Relaxed structures: Au13In3

In Au13In3, one In atom in 6 (site 1 of 2) was replaced by Mg, Ga or Cd. All runs used one cell of 32 atoms, in which the atoms and the lattice relaxed.

Au13In3 (P-6m2), relaxed in r2SCAN (VASP):
{"group": "P-6m2", "cell": {"a": 5.914, "c": 9.606}, "sites": [["Au", "1a", 0, 0, 0], ["Au", "3j", 0.0016, 0.5008, 0], ["Au", "3k", 0.3317, 0.1659, 0.5], ["Au", "6n", 0.1666, 0.3332, 0.2491], ["In", "1d", "1/3", "2/3", 0.5], ["In", "2i", "2/3", "1/3", 0.2486]]}

Au13In3 (P-6m2), relaxed in PBEsol (VASP):
{"group": "P-6m2", "cell": {"a": 5.85, "c": 9.523}, "sites": [["Au", "1a", 0, 0, 0], ["Au", "3j", 0.0022, 0.5011, 0], ["Au", "3k", 0.331, 0.1655, 0.5], ["Au", "6n", 0.1665, 0.333, 0.2488], ["In", "1d", "1/3", "2/3", 0.5], ["In", "2i", "2/3", "1/3", 0.2489]]}

Mg substituting for In (site 1 of 2) in Au13In3 (P-6m2), 1 in 6, relaxed in r2SCAN (VASP):
{"group": "P-6m2", "cell": {"a": 5.888, "c": 19.232}, "sites": [["Au", "2i", "2/3", "1/3", 0.2521], ["Au", "3j", 0.3347, 0.1673, 0], ["Au", "3k", 0.3344, 0.1672, 0.5], ["Au", "6n", 0.0037, 0.5019, 0.3778], ["Au", "6n", 0.1675, 0.3349, 0.2516], ["Au", "6n", 0.5, 0.0001, 0.1262], ["In", "1c", "1/3", "2/3", 0], ["In", "2g", 0, 0, 0.1263], ["In", "2g", 0, 0, 0.3757], ["Mg", "1d", "1/3", "2/3", 0.5]]}

Mg substituting for In (site 1 of 2) in Au13In3 (P-6m2), 1 in 6, relaxed in PBEsol (VASP):
{"group": "P-6m2", "cell": {"a": 5.83, "c": 19.044}, "sites": [["Au", "2i", "2/3", "1/3", 0.2517], ["Au", "3j", 0.3355, 0.1677, 0], ["Au", "3k", 0.3354, 0.1677, 0.5], ["Au", "6n", 0.0027, 0.5013, 0.377], ["Au", "6n", 0.1678, 0.3356, 0.2514], ["Au", "6n", 0.5002, 0.0003, 0.1263], ["In", "1c", "1/3", "2/3", 0], ["In", "2g", 0, 0, 0.1262], ["In", "2g", 0, 0, 0.3756], ["Mg", "1d", "1/3", "2/3", 0.5]]}

Ga substituting for In (site 1 of 2) in Au13In3 (P-6m2), 1 in 6, relaxed in r2SCAN (VASP):
{"group": "P-6m2", "cell": {"a": 5.903, "c": 19.122}, "sites": [["Au", "2i", "2/3", "1/3", 0.247], ["Au", "3j", 0.3336, 0.1668, 0], ["Au", "3k", 0.3352, 0.1676, 0.5], ["Au", "6n", 0.0039, 0.5019, 0.1221], ["Au", "6n", 0.1676, 0.3351, 0.2485], ["Au", "6n", 0.5003, 0.0005, 0.3735], ["Ga", "1c", "1/3", "2/3", 0], ["In", "1d", "1/3", "2/3", 0.5], ["In", "2g", 0, 0, 0.1248], ["In", "2g", 0, 0, 0.3739]]}

Ga substituting for In (site 1 of 2) in Au13In3 (P-6m2), 1 in 6, relaxed in PBEsol (VASP):
{"group": "P-6m2", "cell": {"a": 5.839, "c": 18.963}, "sites": [["Au", "2i", "2/3", "1/3", 0.2472], ["Au", "3j", 0.3345, 0.1672, 0], ["Au", "3k", 0.3358, 0.1679, 0.5], ["Au", "6n", 0.0033, 0.5016, 0.1224], ["Au", "6n", 0.1679, 0.3358, 0.2484], ["Au", "6n", 0.5003, 0.0007, 0.3734], ["Ga", "1c", "1/3", "2/3", 0], ["In", "1d", "1/3", "2/3", 0.5], ["In", "2g", 0, 0, 0.1248], ["In", "2g", 0, 0, 0.3738]]}

Cd substituting for In (site 1 of 2) in Au13In3 (P-6m2), 1 in 6, relaxed in r2SCAN (VASP):
{"group": "P-6m2", "cell": {"a": 5.899, "c": 19.264}, "sites": [["Au", "2i", "2/3", "1/3", 0.2504], ["Au", "3j", 0.3347, 0.1674, 0], ["Au", "3k", 0.3352, 0.1676, 0.5], ["Au", "6n", 0, 0.5, 0.1256], ["Au", "6n", 0.0004, 0.5002, 0.3752], ["Au", "6n", 0.1673, 0.3347, 0.2506], ["Cd", "1d", "1/3", "2/3", 0.5], ["In", "1c", "1/3", "2/3", 0], ["In", "2g", 0, 0, 0.1259], ["In", "2g", 0, 0, 0.3755]]}

Cd substituting for In (site 1 of 2) in Au13In3 (P-6m2), 1 in 6, relaxed in PBEsol (VASP):
{"group": "P-6m2", "cell": {"a": 5.838, "c": 19.068}, "sites": [["Au", "2i", "2/3", "1/3", 0.2493], ["Au", "3j", 0.3359, 0.1679, 0], ["Au", "3k", 0.3355, 0.1678, 0.5], ["Au", "6n", 0.0002, 0.5001, 0.1249], ["Au", "6n", 0.1677, 0.3355, 0.2494], ["Au", "6n", 0.5002, 0.0004, 0.3741], ["Cd", "1c", "1/3", "2/3", 0], ["In", "1d", "1/3", "2/3", 0.5], ["In", "2g", 0, 0, 0.1246], ["In", "2g", 0, 0, 0.3741]]}
